Relaxed structures: Cu4SnSiO8

Biaxial strain was applied to Cu4SnSiO8 in the (001) plane. Positive strain is tensile. Indices refer to the conventional cell of the ordered crystal (P2/m). The atoms and the rest of the lattice relaxed, so that the only stress is the imposed one.

Cu4SnSiO8 (P2/m), -3% biaxial strain in the (001) plane, relaxed in PBE (VASP):
{"group": "P2/m", "cell": {"a": 5.025, "b": 2.846, "c": 10.134, "beta": 94.98}, "sites": [["Cu", "2n", 0.0197, 0.5, 0.3004], ["Cu", "2n", 0.4932, 0.5, 0.7711], ["O", "2m", 0.1787, 0, 0.8065], ["O", "2m", 0.2555, 0, 0.3613], ["O", "2n", 0.2608, 0.5, 0.0717], ["O", "2n", 0.3393, 0.5, 0.5784], ["Si", "1g", 0.5, 0, 0.5], ["Sn", "1a", 0, 0, 0]]}

Cu4SnSiO8 (P2/m), -1.5% biaxial strain in the (001) plane, relaxed in PBE (VASP):
{"group": "P2/m", "cell": {"a": 5.103, "b": 2.89, "c": 10.011, "beta": 95.45}, "sites": [["Cu", "2n", 0.0218, 0.5, 0.3014], ["Cu", "2n", 0.4915, 0.5, 0.7728], ["O", "2m", 0.175, 0, 0.8053], ["O", "2m", 0.2538, 0, 0.3619], ["O", "2n", 0.2574, 0.5, 0.0709], ["O", "2n", 0.3439, 0.5, 0.5801], ["Si", "1g", 0.5, 0, 0.5], ["Sn", "1a", 0, 0, 0]]}

Cu4SnSiO8 (P2/m), +1.5% biaxial strain in the (001) plane, relaxed in PBE (VASP):
{"group": "P2/m", "cell": {"a": 5.258, "b": 2.978, "c": 9.806, "beta": 96.31}, "sites": [["Cu", "2n", 0.0265, 0.5, 0.3044], ["Cu", "2n", 0.4881, 0.5, 0.7797], ["O", "2m", 0.1629, 0, 0.8025], ["O", "2m", 0.2428, 0, 0.3687], ["O", "2n", 0.2518, 0.5, 0.0675], ["O", "2n", 0.3589, 0.5, 0.586], ["Si", "1g", 0.5, 0, 0.5], ["Sn", "1a", 0, 0, 0]]}

Cu4SnSiO8 (P2/m), +3% biaxial strain in the (001) plane, relaxed in PBE (VASP):
{"group": "P2/m", "cell": {"a": 5.336, "b": 3.022, "c": 9.705, "beta": 96.63}, "sites": [["Cu", "2n", 0.032, 0.5, 0.3092], ["Cu", "2n", 0.4782, 0.5, 0.7914], ["O", "2m", 0.1467, 0, 0.7998], ["O", "2m", 0.221, 0, 0.3867], ["O", "2n", 0.2522, 0.5, 0.0613], ["O", "2n", 0.3823, 0.5, 0.5951], ["Si", "1g", 0.5, 0, 0.5], ["Sn", "1a", 0, 0, 0]]}

Cu4SnSiO8 (P2/m), +3% biaxial strain in the (001) plane, other dimensions held, relaxed in PBE (VASP):
{"group": "P2/m", "cell": {"a": 5.336, "b": 3.022, "c": 9.905, "beta": 96.09}, "sites": [["Cu", "2n", 0.0333, 0.5, 0.3084], ["Cu", "2n", 0.489, 0.5, 0.7878], ["O", "2m", 0.1417, 0, 0.7998], ["O", "2m", 0.2172, 0, 0.3903], ["O", "2n", 0.2519, 0.5, 0.0621], ["O", "2n", 0.3855, 0.5, 0.5958], ["Si", "1g", 0.5, 0, 0.5], ["Sn", "1a", 0, 0, 0]]}
